Relaxed structures: Sc4AlInSi4

Shear strain was applied to Sc4AlInSi4 between [110] and [001]. The strain is the decrease of the right angle between them, in hundredths of a radian. Only the atoms relaxed in the strained cells.

Sc4AlInSi4 (P4/m), relaxed in r2SCAN+rVV10 (VASP):
{"group": "P4/m", "cell": {"a": 6.711, "c": 3.974}, "sites": [["Al", "1d", 0.5, 0.5, 0.5], ["In", "1b", 0, 0, 0.5], ["Sc", "4j", 0.178, 0.6749, 0], ["Si", "4k", 0.1335, 0.3872, 0.5]]}

Sc4AlInSi4 (P4/m), relaxed in mBEEF (VASP):
{"group": "P4/m", "cell": {"a": 6.699, "c": 3.994}, "sites": [["Al", "1d", 0.5, 0.5, 0.5], ["In", "1b", 0, 0, 0.5], ["Sc", "4j", 0.1754, 0.6745, 0], ["Si", "4k", 0.1341, 0.3873, 0.5]]}

Sc4AlInSi4 (P4/m), +2.25% shear strain between [110] and [001], relaxed in r2SCAN (VASP):
{"group": "P-1", "cell": {"a": 3.985, "b": 6.724, "c": 6.724, "alpha": 90.0, "beta": 89.09, "gamma": 89.09}, "sites": [["Al", "1h", 0.5, 0.5, 0.5], ["In", "1d", 0.5, 0, 0], ["Sc", "2i", 0.0005, 0.1782, 0.6747], ["Sc", "2i", 0.0011, 0.3253, 0.1782], ["Si", "2i", 0.4983, 0.8665, 0.6126], ["Si", "2i", 0.5, 0.3875, 0.8665]]}

Sc4AlInSi4 (P4/m), +2.25% shear strain between [110] and [001], relaxed in PBEsol (VASP):
{"group": "P-1", "cell": {"a": 3.934, "b": 6.687, "c": 6.687, "alpha": 90.0, "beta": 89.09, "gamma": 89.09}, "sites": [["Al", "1h", 0.5, 0.5, 0.5], ["In", "1d", 0.5, 0, 0], ["Sc", "2i", 0.0003, 0.1769, 0.6745], ["Sc", "2i", 0.001, 0.3255, 0.1769], ["Si", "2i", 0.4985, 0.8664, 0.6139], ["Si", "2i", 0.4999, 0.3862, 0.8664]]}

Sc4AlInSi4 (P4/m), +4.5% shear strain between [110] and [001], relaxed in r2SCAN (VASP):
{"group": "P-1", "cell": {"a": 3.986, "b": 6.725, "c": 6.725, "alpha": 89.99, "beta": 88.18, "gamma": 88.18}, "sites": [["Al", "1h", 0.5, 0.5, 0.5], ["In", "1d", 0.5, 0, 0], ["Sc", "2i", 0.001, 0.1782, 0.6747], ["Sc", "2i", 0.0023, 0.3253, 0.1785], ["Si", "2i", 0.4967, 0.8665, 0.6126], ["Si", "2i", 0.4999, 0.3876, 0.8666]]}

Sc4AlInSi4 (P4/m), +4.5% shear strain between [110] and [001], relaxed in PBEsol (VASP):
{"group": "P-1", "cell": {"a": 3.935, "b": 6.687, "c": 6.687, "alpha": 89.99, "beta": 88.18, "gamma": 88.18}, "sites": [["Al", "1h", 0.5, 0.5, 0.5], ["In", "1d", 0.5, 0, 0], ["Sc", "2i", 0.0007, 0.1769, 0.6745], ["Sc", "2i", 0.002, 0.3255, 0.1771], ["Si", "2i", 0.497, 0.8663, 0.6139], ["Si", "2i", 0.4997, 0.3863, 0.8665]]}

Sc4AlInSi4 (P4/m), +6.75% shear strain between [110] and [001], relaxed in r2SCAN (VASP):
{"group": "P-1", "cell": {"a": 3.987, "b": 6.726, "c": 6.726, "alpha": 89.97, "beta": 87.27, "gamma": 87.27}, "sites": [["Al", "1h", 0.5, 0.5, 0.5], ["In", "1d", 0.5, 0, 0], ["Sc", "2i", 0.0014, 0.1783, 0.6746], ["Sc", "2i", 0.0035, 0.3254, 0.179], ["Si", "2i", 0.495, 0.8664, 0.6127], ["Si", "2i", 0.4997, 0.3879, 0.8668]]}

Sc4AlInSi4 (P4/m), +6.75% shear strain between [110] and [001], relaxed in PBEsol (VASP):
{"group": "P-1", "cell": {"a": 3.936, "b": 6.688, "c": 6.688, "alpha": 89.97, "beta": 87.27, "gamma": 87.27}, "sites": [["Al", "1h", 0.5, 0.5, 0.5], ["In", "1d", 0.5, 0, 0], ["Sc", "2i", 0.001, 0.177, 0.6743], ["Sc", "2i", 0.0032, 0.3255, 0.1775], ["Si", "2i", 0.4954, 0.8662, 0.614], ["Si", "2i", 0.4994, 0.3866, 0.8666]]}

Sc4AlInSi4 (P4/m), +6.75% shear strain between [110] and [001], relaxed in r2SCAN+rVV10 (VASP):
{"group": "P-1", "cell": {"a": 3.976, "b": 6.713, "c": 6.713, "alpha": 89.97, "beta": 87.27, "gamma": 87.27}, "sites": [["Al", "1h", 0.5, 0.5, 0.5], ["In", "1d", 0.5, 0, 0], ["Sc", "2i", 0.0013, 0.1782, 0.6747], ["Sc", "2i", 0.0033, 0.3253, 0.1788], ["Si", "2i", 0.4951, 0.8663, 0.6129], ["Si", "2i", 0.4996, 0.3876, 0.8667]]}

Sc4AlInSi4 (P4/m), +6.75% shear strain between [110] and [001], relaxed in mBEEF (VASP):
{"group": "P-1", "cell": {"a": 3.996, "b": 6.7, "c": 6.7, "alpha": 89.97, "beta": 87.27, "gamma": 87.27}, "sites": [["Al", "1h", 0.5, 0.5, 0.5], ["In", "1d", 0.5, 0, 0], ["Sc", "2i", 0.0006, 0.176, 0.6747], ["Sc", "2i", 0.0027, 0.3254, 0.1781], ["Si", "2i", 0.4956, 0.8659, 0.6126], ["Si", "2i", 0.4992, 0.3877, 0.8664]]}
